Computed properties of Ta2V2CN3 (Pmm2)

Ta2V2CN3 was modelled from Ta2Mo2CN3 (Pmm2; itself made from MoN by substitution) by replacing Mo by V.

Method
Structure relaxed by r2SCAN in our DFT code. Relaxed separately: PBEsol (our DFT code).

Computing times, on virtual CPUs of a shared AMD EPYC server
Method | k-points | One run
r2SCAN (our DFT code) | 14×7×8 | 80 s on 1 CPU
PBEsol (our DFT code) | 14×7×8 | 57 s on 1 CPU
OFR2 (VASP) | 14×7×8 | not given
SCAN (VASP) | 14×7×8 | not given
HSE06 (our DFT code) | 11×6×7 | 89 s on 4 CPUs
HSE12s (our DFT code) | 11×6×7 | 87 s on 4 CPUs
PBEsol+DMFT (w2dynamics) | 14×8×8 | not given
One run is the wall time to compute the 8-atom cell from scratch, at fixed geometry with those k-points, plus any analysis of its bands, orbitals and charges, which differs between methods. DMFT's k-points and times are for primitive cells, which can have fewer atoms, and one run covers its bands and all the iterations of its loop.

The formation energy's elemental references include diamond-cubic C. The resistivity is only the part that phonons cause in a perfect, ordered crystal, by the Boltzmann equation with harmonic phonons and no thermal expansion. In tests, half of 74 compounds measured 1.1 to 2 times r2SCAN's value, or 1.2 to 2.1 times PBEsol's, in part from their defects. A quarter measured more, carbides often several times as much, and a few about a third less than was computed. Spin-orbit coupling is left out, and can matter with Ta: in tests with Ta, W, Re, Ir and Pt, leaving it out put the resistivity 4 to 36% low. The mean over directions is the inverse of the mean conductivity, and is near a polycrystal's value.

Structure
The crystal is orthorhombic (Pmm2). Its primitive cell in POSCAR format:
Ta2V2CN3
1.0
2.8794 0 0
0 5.5555 0
0 0 4.9616
C N V Ta
1 3 2 2
Direct
0 0 0.655
0.5 0 0.1776
0.5 0.5 0.8246
0 0.5 0.3412
0.5 0.7507 0.5008
0.5 0.2493 0.5008
0 0.7512 0
0 0.2488 0

Properties
Property | r2SCAN | PBEsol
Formation energy (eV/atom) | −0.894 | −0.917
Volume per atom (Å³) | 9.92 | 9.75
Resistivity from phonons at 300 K (mean over directions), in μΩ cm | 36.8 | 26.2
Bulk modulus (GPa) | n/a | 332

It has no band gap in r2SCAN, and the states at the Fermi level are mainly V d and Ta d. It has none in HSE06 or HSE12s either. Dynamical mean-field theory (PBEsol+DMFT in w2dynamics; U = 5.8 eV and J = 0.64 eV on V d; a static U of 6 eV on N p) describes the paramagnet at 600 K. Such results depend on U and J, and some true Mott insulators stay metals. The paramagnet is a Fermi liquid. It has a mass enhancement of 1.3 and no large unscreened d moment.

Stability
At 0 K, r2SCAN finds no imaginary vibration in a supercell of 128 atoms.